Relaxed structures: Sn4SSe5Te2

Biaxial strain was applied to Sn4SSe5Te2 in the (0001) plane. Positive strain is tensile. Indices refer to the conventional cell of the ordered crystal (P3m1). The atoms and the rest of the lattice relaxed, so that the only stress is the imposed one.

Sn4SSe5Te2 (P3m1), +1% biaxial strain in the (0001) plane, relaxed in PBE+D3(BJ) (VASP):
{"group": "P3m1", "cell": {"a": 3.9, "c": 24.208}, "sites": [["S", "1b", "1/3", "2/3", 0.5549], ["Se", "1b", "1/3", "2/3", 0.0764], ["Se", "1b", "1/3", "2/3", 0.3184], ["Se", "1b", "1/3", "2/3", 0.8157], ["Se", "1c", "2/3", "1/3", 0.188], ["Se", "1c", "2/3", "1/3", 0.4314], ["Sn", "1a", 0, 0, 0.0111], ["Sn", "1a", 0, 0, 0.2533], ["Sn", "1a", 0, 0, 0.496], ["Sn", "1a", 0, 0, 0.7496], ["Te", "1c", "2/3", "1/3", 0.6722], ["Te", "1c", "2/3", "1/3", 0.933]]}

Sn4SSe5Te2 (P3m1), +2% biaxial strain in the (0001) plane, relaxed in PBE+D3(BJ) (VASP):
{"group": "P3m1", "cell": {"a": 3.939, "c": 23.892}, "sites": [["S", "1b", "1/3", "2/3", 0.5547], ["Se", "1b", "1/3", "2/3", 0.077], ["Se", "1b", "1/3", "2/3", 0.3189], ["Se", "1b", "1/3", "2/3", 0.8157], ["Se", "1c", "2/3", "1/3", 0.188], ["Se", "1c", "2/3", "1/3", 0.4308], ["Sn", "1a", 0, 0, 0.0113], ["Sn", "1a", 0, 0, 0.2535], ["Sn", "1a", 0, 0, 0.4956], ["Sn", "1a", 0, 0, 0.7492], ["Te", "1c", "2/3", "1/3", 0.672], ["Te", "1c", "2/3", "1/3", 0.9333]]}

Sn4SSe5Te2 (P3m1), +3% biaxial strain in the (0001) plane, relaxed in PBE+D3(BJ) (VASP):
{"group": "P3m1", "cell": {"a": 3.978, "c": 23.412}, "sites": [["S", "1b", "1/3", "2/3", 0.5556], ["Se", "1b", "1/3", "2/3", 0.0778], ["Se", "1b", "1/3", "2/3", 0.3191], ["Se", "1b", "1/3", "2/3", 0.8169], ["Se", "1c", "2/3", "1/3", 0.1866], ["Se", "1c", "2/3", "1/3", 0.4303], ["Sn", "1a", 0, 0, 0.0111], ["Sn", "1a", 0, 0, 0.2529], ["Sn", "1a", 0, 0, 0.4958], ["Sn", "1a", 0, 0, 0.7494], ["Te", "1c", "2/3", "1/3", 0.6718], ["Te", "1c", "2/3", "1/3", 0.9328]]}

Sn4SSe5Te2 (P3m1), +3% biaxial strain in the (0001) plane, other dimensions held, relaxed in PBE+D3(BJ) (VASP):
{"group": "P3m1", "cell": {"a": 3.978, "c": 24.46}, "sites": [["S", "1b", "1/3", "2/3", 0.5531], ["Se", "1b", "1/3", "2/3", 0.0747], ["Se", "1b", "1/3", "2/3", 0.317], ["Se", "1b", "1/3", "2/3", 0.8141], ["Se", "1c", "2/3", "1/3", 0.1896], ["Se", "1c", "2/3", "1/3", 0.4327], ["Sn", "1a", 0, 0, 0.0107], ["Sn", "1a", 0, 0, 0.2533], ["Sn", "1a", 0, 0, 0.4957], ["Sn", "1a", 0, 0, 0.7495], ["Te", "1c", "2/3", "1/3", 0.6744], ["Te", "1c", "2/3", "1/3", 0.9351]]}
